Computed properties of YPd2P2 (P4/mmm)

YPd2P2 was built from CaPd2P2 (P4/mmm) by replacing Ca by Y.

How was it computed?
We optimised the atoms and lattice with plane-wave r2SCAN in our DFT code, keeping the symmetry. For comparison we relaxed it with the hybrid HSE06 (our DFT code).

Computing times, on virtual CPUs of a shared AMD EPYC server
Method | k-points | One run
r2SCAN (our DFT code) | 9×9×8 | 35 s on 1 CPU
r2SCAN-L (VASP) | 9×9×8 | not given
LAK (VASP) | 9×9×8 | not given
HSE06 (our DFT code) | 7×7×7 | 51 s on 2 CPUs
HSE03+SOC (our DFT code) | 7×7×7 | 1.7 min on 8 CPUs
PBEsol+DMFT (w2dynamics) | 12×12×10 | not given
One run is the wall time to compute the 5-atom cell from scratch, at fixed geometry with those k-points, plus any analysis of its bands, orbitals and charges, which differs between methods. DMFT's k-points and times are for primitive cells, which can have fewer atoms, and one run covers its bands and all the iterations of its loop.

The formation energy's elemental references include orthorhombic P. The plasma energy is the unscreened one, from the bands' slopes on the Fermi surface, which was sampled on a fine grid of its own, and not on the k-mesh. It is not the plasmon's energy, which is shifted by transitions between bands. Among metals that have been measured, Drude fits to optical data mostly come within 10% of such values for simple and noble metals. They are up to about 40% lower for transition metals and their compounds, and lower still for strongly correlated ones. The mean over directions is a root mean square, and can be far from the value in any one direction: here the values in the basal plane and along c differ by a factor of up to 1.5. The product ρλ of resistivity and mean free path follows from the Fermi surface alone, which was sampled on a fine grid of its own, and not on the k-mesh. It assumes one mean free path λ for all electrons, and gives neither ρ nor λ by itself. The smaller it is, the less resistivity a thin film's or wire's surfaces add. As a guide to real films it is rough: among metals that have been measured, fits to resistivity against thickness match it for some, and are larger for most, at times tenfold. The mean over directions is a harmonic one, and can be far from the value in any one direction: here the values in the basal plane and along c differ by a factor of up to 2.2. HSE06 tends to make a metal's bands too wide and its moments too large, so a GGA is often nearer to measurement.

What does the calculation predict?
Formation energy (eV/atom): r2SCAN gives −0.959, HSE06 gives −1.057
Volume per atom (Å³): r2SCAN gives 16.59, HSE06 gives 16.50
Drude plasma energy (mean over directions), in eV: r2SCAN gives 5.61
Resistivity times mean free path, ρλ (mean over directions), in 10⁻¹⁶ Ω m²: r2SCAN gives 11.3

It has no band gap in r2SCAN. It has none in HSE06 or HSE03+SOC either. Dynamical mean-field theory (PBEsol+DMFT in w2dynamics; U = 5.1 eV and J = 0.7 eV on Pd d; a static U of 2 eV on P p) describes the paramagnet at 600 K. Such results depend on U and J, and some true Mott insulators stay metals. The paramagnet is a Fermi liquid. It has a mass enhancement of 1.0 and no large unscreened d moment.

What has been measured?
A sample of this composition has been made, with a cell that fits I4/mmm (Drachuck et al., 2016).

What is known of its stability?
At 0 K, PBEsol in our DFT code finds an imaginary vibration in a supercell of 90 atoms, which may only come from too few k-points, though PBEsol in the program VASP finds no imaginary vibration at the zone centre.

Where are the atoms?
The crystal is tetragonal (P4/mmm). Its primitive cell in fractional coordinates:
a, b, c = 4.012, 4.012, 5.153 Å; α, β, γ = 90°, 90°, 90°
P 0.5 0.5 0.2124
P 0.5 0.5 0.7876
Y 0 0 0
Pd 0 0.5 0.5
Pd 0.5 0 0.5